Computed properties of Sr2Pd3 (Immm)

The starting structure is a calculated one from the Alexandria database (agm005530074).

Method
The DFT code relaxed the cell in PBEsol, with the DFT code's soft PAW datasets, plane waves to 420 eV, Gaussian smearing of 0.1 eV. A copy was also relaxed with the hybrid HSE06, the machine-learned potential MACE-MPA-0 and r2SCAN.

Computing times, on virtual CPUs of a shared AMD EPYC server
Method | k-points | One run
PBEsol | 10×10×10 | 52 s on 1 CPU
r2SCAN | 10×10×10 | 58 s on 1 CPU
HSE06 | 8×8×8 | 51 s on 8 CPUs
HISS | 8×8×8 | 43 s on 8 CPUs
MACE-MPA-0 | n/a | under 1 s on 1 CPU
One run is the wall time to compute the 5-atom cell from scratch, at fixed geometry with those k-points, plus any analysis of its bands, orbitals and charges, which differs between methods.

HSE06 tends to make a metal's bands too wide and its moments too large, so a GGA is often nearer to measurement. The density of states is a broadened average over interpolated bands, and can be 20% or more from the value at the Fermi level itself.

Structure
Orthorhombic, Immm (No. 71), with a = 4.578 Å, b = 5.526 Å, c = 8.947 Å
Sr 4i (0, 0, 0.302)
Pd 2b (1/2, 0, 0), 4g (0, 0.255, 0)

Properties
Property | PBEsol | HSE06 | MACE-MPA-0 | r2SCAN
Formation energy (eV/atom) | −0.571 | −0.716 | −0.612 | −0.633
Volume per atom (Å³) | 22.63 | 23.67 | 24.28 | 23.35
Bulk modulus (GPa) | 71 | n/a | 54 | 67
Density of states at E_F (states/eV per atom) | 0.36 | 0.28 | n/a | 0.33
Shear modulus (GPa) | 27 | n/a | 22 | 25
Debye temperature from elasticity (K) | 229 | n/a | 207 | 221
Highest phonon at Γ (cm⁻¹) | 193 | n/a | 167 | 181

It has no band gap in PBEsol. It has none in HSE06 or HISS either.

Stability
At 0 K, PBEsol finds no imaginary vibration at the zone centre.